Crystal record: Nb5Mn4P4 (I4/m)

The starting structure is that of Nb5Ni4P4 (I4/m), with Ni replaced by Mn.

VASP relaxed the atoms and the lattice in PBE, with PBE PAW potentials (P, Mn_pv, Nb_pv), a 520 eV cutoff, Gaussian smearing of 0.1 eV and 8×8×8 k-points along the computed cell's own vectors. The spins are collinear and spin–orbit coupling is left out, so no moment has an orbital part. An atom's moment is the part within a sphere round it, so the atoms' moments needn't add up to the cell's.

Computing times, on virtual CPUs of a shared Intel Xeon server
Method | k-points | Work | Runs | Total CPU time
PBE (VASP) | 8×8×8 | 1 cell of 13 atoms, relaxed | 7 | 10 h
A total includes any relaxation, mostly from another method's geometry, and further runs for band edges, spin states, other properties or references, whose cells and meshes can differ.

The PBE formation energy is against the pure elements, each relaxed by the same method, and has no fitted corrections. In a test on known compounds, such values lay typically 0.05 eV per atom from measured enthalpies, and over 0.18 in one case of ten. It doesn't show whether the crystal is stable against other compounds.

The crystal is tetragonal (I4/m). Its 13-atom cell in POSCAR format:
Nb5Mn4P4
1.0
0 0 -3.5825
4.9637 -4.9637 -1.7912
-4.9637 -4.9637 1.7912
P Mn Nb
4 4 5
Direct
0.2396 0.2039 0.6831
0.4435 0.3169 0.2039
0.5565 0.6831 0.7961
0.7604 0.7961 0.3169
0.3998 0.6731 0.4728
0.6002 0.3269 0.5272
0.927 0.4728 0.3269
0.073 0.5272 0.6731
0.1289 0.0707 0.3285
0.1996 0.6715 0.0707
0.8004 0.3285 0.9293
0.8711 0.9293 0.6715
0.5 0 0

Spin moments in μB, in the same order of atoms:
PBE: 0.00 0.00 0.00 0.00 0.00 0.00 0.00 0.00 0.00 0.00 0.00 0.00 0.00

Property | Method and value
Net spin moment of the 13-atom cell | PBE gives 0.00 μB
Formation energy | PBE gives −0.795 eV/atom
Volume | PBE gives 13.58 Å³ per atom

In PBE the state given has no atom with a moment of 0.1 μB or more, and no gap or one of under 0.1 eV. Its spins started with sizes of 4 μB on Mn. The crystal was first relaxed from a start with parallel spins, and two other patterns of signs were then tried at that geometry. Both ended with much the same moments as the first. An order that wasn't tried may lie lower. The relaxation kept the symmetry of the atoms and their starting spins. Any distortions of under 0.02 Å were then averaged out.